Crystal record: PbSb2S2Te2 (R-3m)

This crystal was modelled from PbBi2S2Te2 (R-3m) by replacing Bi by Sb.

Method
Structure relaxed by rVV10 in our DFT code. Also run on that structure: the hybrid HSE06 (VASP). Relaxed separately: r2SCAN+rVV10+SOC (our DFT code).

Computing times, on virtual CPUs of a shared Intel Xeon (Granite Rapids) server
Method | k-points | One run
rVV10 (our DFT code) | 7×7×7 | 1.7 min on 1 CPU
r2SCAN+rVV10+SOC (our DFT code) | 7×7×7 | 2.1 min on 6 CPUs
HSE06 (VASP) | 4×4×4 | not given
One run is the wall time to compute the 7-atom cell from scratch, at fixed geometry with those k-points, plus any analysis of its bands, orbitals and charges, which differs between methods.

The formation energy's elemental references include the S8 molecule. The geometry comes from the rVV10 functional, which tends to make lattice constants too large, by up to about 3%.

Structure
data_PbSb2S2Te2
_symmetry_space_group_name_H-M 'R-3m'
_symmetry_Int_Tables_number 166
_cell_length_a 4.248
_cell_length_b 4.248
_cell_length_c 40.304
_cell_angle_alpha 90
_cell_angle_beta 90
_cell_angle_gamma 120
loop_
_atom_site_label
_atom_site_fract_x
_atom_site_fract_y
_atom_site_fract_z
S1 0 0 0.2902
Te1 0 0 0.1294
Pb1 0 0 0
Sb1 0 0 0.419

Sb has 3 S at 2.99 and 3 Te at 3.02 Å; Pb has 6 S at 3.01 Å.

Properties
Property | Method and value
Band gap (eV) | rVV10 gives 0.10, HSE06 gives 0.46, r2SCAN+rVV10+SOC gives 0.04
Formation energy (eV/atom) | rVV10 gives −0.354
Volume per atom (Å³) | rVV10 gives 30.00, r2SCAN+rVV10+SOC gives 28.82
Bulk modulus (GPa) | rVV10 gives 39
Shear modulus (GPa) | rVV10 gives 22
Highest TO phonon at Γ (cm⁻¹) | rVV10 gives 225

The rVV10 gap is so narrow that the bands may be crossed or inverted.

Stability
At 0 K, rVV10 finds no imaginary vibration at the zone centre.